Relaxed structures: WMo3Se6Te2

One point defect at a time was put into WMo3Se6Te2: W-on-Se antisite (site 2 of 6); Te-on-Se antisite (site 3 of 6). The perfect cell has 36 atoms. Its lattice was held, and the atoms relaxed.

WMo3Se6Te2 (P3m1), relaxed in rev-vdW-DF2 (VASP):
{"group": "P3m1", "cell": {"a": 3.359, "c": 26.603}, "sites": [["Mo", "1a", 0, 0, 0.6273], ["Mo", "1b", "1/3", "2/3", 0.3699], ["Mo", "1b", "1/3", "2/3", 0.869], ["Se", "1a", 0, 0, 0.3082], ["Se", "1a", 0, 0, 0.8073], ["Se", "1b", "1/3", "2/3", 0.0647], ["Se", "1b", "1/3", "2/3", 0.19], ["Se", "1b", "1/3", "2/3", 0.565], ["Se", "1b", "1/3", "2/3", 0.6897], ["Te", "1a", 0, 0, 0.4412], ["Te", "1a", 0, 0, 0.9404], ["W", "1a", 0, 0, 0.1273]]}

A neutral W-on-Se antisite (site 2 of 6) in WMo3Se6Te2 (P3m1), 36-atom cell, spin-polarized, relaxed in rev-vdW-DF2 (VASP):
{"group": "P31m", "cell": {"a": 5.818, "c": 26.603}, "sites": [["Mo", "1a", 0, 0, 0.1353], ["Mo", "1a", 0, 0, 0.6286], ["Mo", "2b", "1/3", "2/3", 0.1363], ["Mo", "2b", "1/3", "2/3", 0.6288], ["Mo", "3c", 0, 0.3195, 0.367], ["Se", "1a", 0, 0, 0.4328], ["Se", "1a", 0, 0, 0.8115], ["Se", "1a", 0, 0, 0.937], ["Se", "2b", "1/3", "2/3", 0.3054], ["Se", "2b", "1/3", "2/3", 0.43], ["Se", "2b", "1/3", "2/3", 0.8115], ["Se", "2b", "1/3", "2/3", 0.937], ["Se", "3c", 0, 0.3286, 0.198], ["Se", "3c", 0, 0.3331, 0.6905], ["Te", "3c", 0, 0.3337, 0.5572], ["Te", "3c", 0, 0.3344, 0.0643], ["W", "1a", 0, 0, 0.3027], ["W", "3c", 0, 0.3332, 0.8743]]}

A neutral Te-on-Se antisite (site 3 of 6) in WMo3Se6Te2 (P3m1), 36-atom cell, relaxed in rev-vdW-DF2 (VASP):
{"group": "P31m", "cell": {"a": 5.818, "c": 26.603}, "sites": [["Mo", "1a", 0, 0, 0.3746], ["Mo", "2b", "1/3", "2/3", 0.375], ["Mo", "3c", 0, 0.6579, 0.1283], ["Mo", "3c", 0, 0.6666, 0.6305], ["Se", "1a", 0, 0, 0.6922], ["Se", "2b", "1/3", "2/3", 0.1907], ["Se", "2b", "1/3", "2/3", 0.6922], ["Se", "3c", 0, 0.6654, 0.3125], ["Se", "3c", 0, 0.6666, 0.8091], ["Se", "3c", 0, 0.667, 0.9343], ["Se", "3c", 0, 0.6672, 0.4371], ["Te", "1a", 0, 0, 0.0592], ["Te", "1a", 0, 0, 0.1976], ["Te", "1a", 0, 0, 0.5592], ["Te", "2b", "1/3", "2/3", 0.0561], ["Te", "2b", "1/3", "2/3", 0.5592], ["W", "1a", 0, 0, 0.8717], ["W", "2b", "1/3", "2/3", 0.8717]]}
